Monoclinic Tl2Y2S3O from first principles

Tl2Y2S3O was modelled from KYS2 (R-3m) by replacing 25% of the S by O in an ordered pattern, then replacing K by Tl.

Method
Structure relaxed by r2SCAN in the program VASP. Also run on that structure: the hybrid PBE0@PBE (GPAW). Relaxed separately: PBEsol (VASP) and the machine-learned potential MACE-MPA-0.

Computing times, on virtual CPUs of a shared server
Method | k-points | One run
r2SCAN (VASP) | 7×4×4 | not given
r2SCAN (GPAW) | 7×4×4 | 6.5 min on 8 CPUs
PBEsol (VASP) | 7×4×4 | not given
MS2 (VASP) | 7×4×4 | not given
PBE0@PBE (GPAW) | 4×2×2 | 2.3 min on 4 CPUs
MACE-MPA-0 | n/a | under 1 s on 1 CPU
One run is the wall time to compute the 8-atom cell from scratch, at fixed geometry with those k-points, plus any analysis of its bands, orbitals and charges, which differs between methods.

Spin-orbit coupling is left out of the properties listed below, though the crystal holds Tl. The formation energy's elemental references include the S8 molecule.

Structure
The crystal is monoclinic (Pm). Its primitive cell in extended XYZ format, in Å:
8
Lattice="-1.9252 -3.3345 0 -5.8065 3.3524 0.0388 1.9704 -1.1376 -7.6572" pbc="T T T"
O 0.047 -0.027 -6.838
S -3.815 -0.021 -6.04
S -3.887 2.244 -1.539
S -1.9 -1.126 -1.551
Tl -5.813 1.133 -3.474
Tl -1.93 1.114 -3.662
Y 1.843 -1.064 -7.535
Y -1.769 -1.202 -7.493

Stability
At 0 K, MACE-MPA-0 finds no imaginary vibration in a supercell of 32 atoms.

Properties
Property | r2SCAN | PBE0@PBE | PBEsol | MACE-MPA-0
Band gap (eV) | 1.70 | 2.69 | 1.24 | n/a
Formation energy (eV/atom) | −1.963 | n/a | −1.746 | −1.752
Volume per atom (Å³) | 24.67 | n/a | 23.61 | 25.11
Bulk modulus (GPa) | n/a | n/a | n/a | 31
Harmonic-mean electron mass (m_e) | 0.652 | n/a | 0.645 | n/a
Harmonic-mean hole mass (m_e) | 0.45 | n/a | 0.41 | n/a

In r2SCAN the gap is indirect; the valence edge is mainly S p.